Crystal record: Y3Au2CuAl3 (P-62m)

This crystal was derived from Y3Ni2CuAl3 (P-62m) by replacing Ni by Au.

Our DFT code relaxed the cell in r2SCAN, with our DFT code's soft PAW datasets, plane waves to 500 eV, Gaussian smearing of 0.1 eV. That geometry also served for the hybrid HSE06 (our DFT code). A copy was also relaxed with PBEsol (our DFT code).

Computing times, on virtual CPUs of a shared AMD EPYC server
Method | k-points | One run
r2SCAN (our DFT code) | 5×5×8 | 70 s on 1 CPU
PBEsol (our DFT code) | 5×5×8 | 43 s on 1 CPU
TM (VASP) | 5×5×8 | not given
r2SCAN+rVV10 (our DFT code) | 5×5×8 | 47 s on 1 CPU
HSE06 (our DFT code) | 5×5×8 | 1.7 min on 6 CPUs
HISS (our DFT code) | 5×5×8 | 98 s on 6 CPUs
One run is the wall time to compute the 9-atom cell from scratch, at fixed geometry with those k-points, plus any analysis of its bands, orbitals and charges, which differs between methods.

The resistivity is only the part that phonons cause in a perfect, ordered crystal, by the Boltzmann equation with harmonic phonons and no thermal expansion. In tests, half of 74 compounds measured 1.1 to 2 times r2SCAN's value, or 1.2 to 2.1 times PBEsol's, in part from their defects. A quarter measured more, carbides often several times as much, and a few about a third less than was computed. Spin-orbit coupling is left out, and can matter with Au: in tests with Ta, W, Re, Ir and Pt, leaving it out put the resistivity 4 to 36% low. The mean over directions is the inverse of the mean conductivity, and is near a polycrystal's value. HSE06 tends to make a metal's bands too wide and its moments too large, so a GGA is often nearer to measurement. The density of states is a broadened average over interpolated bands, and can be 20% or more from the value at the Fermi level itself.

Property | r2SCAN | HSE06 | PBEsol
Formation energy (eV/atom) | −0.776 | n/a | −0.733
Volume per atom (Å³) | 20.24 | n/a | 19.75
Resistivity from phonons at 300 K (mean over directions), in μΩ cm | 25.8 | n/a | 26.6
Bulk modulus (GPa) | n/a | n/a | 99
Density of states at E_F (states/eV per atom) | 0.43 | 0.34 | 0.44
Shear modulus (GPa) | n/a | n/a | 48

It has no band gap in r2SCAN. It has none in HSE06 or HISS either.

At 0 K, r2SCAN finds no imaginary vibration in a supercell of 144 atoms.

The crystal is hexagonal, P-62m (No. 189), with a = 7.345 Å, c = 3.898 Å. Its sites are Al 3g (0, 0.2313, 1/2); Au 2d (1/3, 2/3, 1/2); Cu 1a (0, 0, 0); Y 3f (0, 0.5925, 0).